Relaxed structures: CoPtSe4

In CoPtSe4, a fraction x of the Co atoms was replaced by Ni. Every composition used one cell of 24 atoms with 4 of these sites, and the atoms and the lattice relaxed.

Co3NiPt4Se16 (P1), relaxed in rVV10:
24
Lattice="-5.0374 0.003 -6.4864 5.1321 0.0007 -6.3743 5.0863 -7.4235 0.0582" pbc="T T T"
Ni 0.087 -0.01 -12.831
Se 3.909 -5.633 -11.639
Se 1.395 -3.721 -10.836
Se 6.419 -7.311 -10.66
Pt 0.08 -1.823 -9.675
Co 5.153 -5.575 -9.549
Se 3.908 -7.337 -8.474
Se 3.89 -3.814 -8.471
Se 1.34 -1.761 -7.451
Se 1.346 -5.639 -7.448
Se 6.341 -5.562 -7.444
Co 5.141 -7.389 -6.402
Pt 0.042 -3.715 -6.398
Co 5.141 -3.728 -6.407
Se 3.9 -5.56 -5.432
Se 3.882 -1.896 -5.416
Se -1.25 -1.752 -5.412
Se 1.33 -0.005 -4.396
Se 1.322 -3.791 -4.201
Pt 5.113 -5.574 -3.193
Pt 0.015 -1.865 -3.186
Se 3.76 -3.697 -2.102
Se 3.789 -7.414 -2.016
Se 1.252 -1.889 -0.962

CoNiPt2Se8 (P1), relaxed in rVV10:
24
Lattice="-5.0485 0 -6.5067 5.1335 0.0123 -6.3863 5.0821 -7.4291 0.0672" pbc="T T T"
Ni 0.077 -0.001 -12.864
Se 3.904 -5.622 -11.658
Se 1.383 -3.712 -10.862
Se 6.405 -7.313 -10.688
Pt 0.068 -1.817 -9.703
Co 5.142 -5.571 -9.567
Se 3.893 -7.327 -8.516
Se 3.879 -3.788 -8.481
Se 1.323 -5.647 -7.466
Se 6.337 -5.536 -7.473
Se 1.337 -1.789 -7.487
Ni 5.132 -7.391 -6.408
Pt 0.03 -3.724 -6.413
Co 5.138 -3.722 -6.416
Se 3.892 -5.529 -5.426
Se 3.888 -1.883 -5.422
Se -1.264 -1.777 -5.402
Se 1.337 -0.011 -4.373
Se 1.312 -3.808 -4.213
Pt 5.111 -5.574 -3.191
Pt 0.013 -1.868 -3.187
Se 3.76 -3.699 -2.101
Se 3.787 -7.416 -2.005
Se 1.245 -1.897 -0.966

CoNi3Pt4Se16 (P1), relaxed in rVV10:
24
Lattice="-5.0309 -0.0099 -6.5043 5.1543 0.0094 -6.4147 5.0787 -7.437 0.0445" pbc="T T T"
Ni 0.115 -0.006 -12.888
Se 3.944 -5.644 -11.711
Se 1.436 -3.725 -10.836
Se 6.447 -7.32 -10.711
Pt 0.103 -1.827 -9.72
Co 5.164 -5.585 -9.612
Se 3.898 -7.358 -8.578
Se 3.886 -3.809 -8.566
Se 1.334 -5.668 -7.48
Se 6.355 -5.576 -7.522
Se 1.352 -1.794 -7.498
Ni 5.147 -7.411 -6.446
Pt 0.047 -3.735 -6.429
Ni 5.156 -3.728 -6.447
Se 3.911 -5.563 -5.451
Se 3.905 -1.858 -5.439
Se -1.242 -1.782 -5.421
Se 1.36 -0.028 -4.36
Se 1.322 -3.817 -4.224
Pt 5.125 -5.583 -3.213
Pt 0.014 -1.877 -3.2
Se 3.776 -7.416 -2.055
Se 3.77 -3.702 -2.127
Se 1.242 -1.875 -0.976

NiPtSe4 (P1), relaxed in rVV10:
24
Lattice="-5.0201 -0.0203 -6.5174 5.1317 0.0124 -6.4183 5.0526 -7.4457 0.0448" pbc="T T T"
Se 3.897 -5.662 -11.768
Se 1.416 -3.737 -10.851
Se 6.414 -7.359 -10.75
Pt 0.091 -1.842 -9.731
Ni 5.13 -5.593 -9.632
Se 3.858 -7.393 -8.566
Se 3.85 -3.785 -8.557
Se 1.329 -5.682 -7.506
Se 6.329 -5.586 -7.489
Se 1.355 -1.82 -7.511
Ni 5.115 -7.426 -6.441
Pt 0.037 -3.749 -6.446
Ni 5.127 -3.733 -6.443
Ni 5.122 0.005 -6.4
Se 3.869 -5.57 -5.438
Se 3.871 -1.872 -5.438
Se -1.252 -1.78 -5.427
Se 1.354 -0.028 -4.367
Se 1.324 -3.805 -4.25
Pt 5.097 -5.588 -3.212
Pt 0.013 -1.872 -3.207
Se 3.752 -7.426 -2.056
Se 3.749 -3.702 -2.123
Se 1.251 -1.866 -0.983
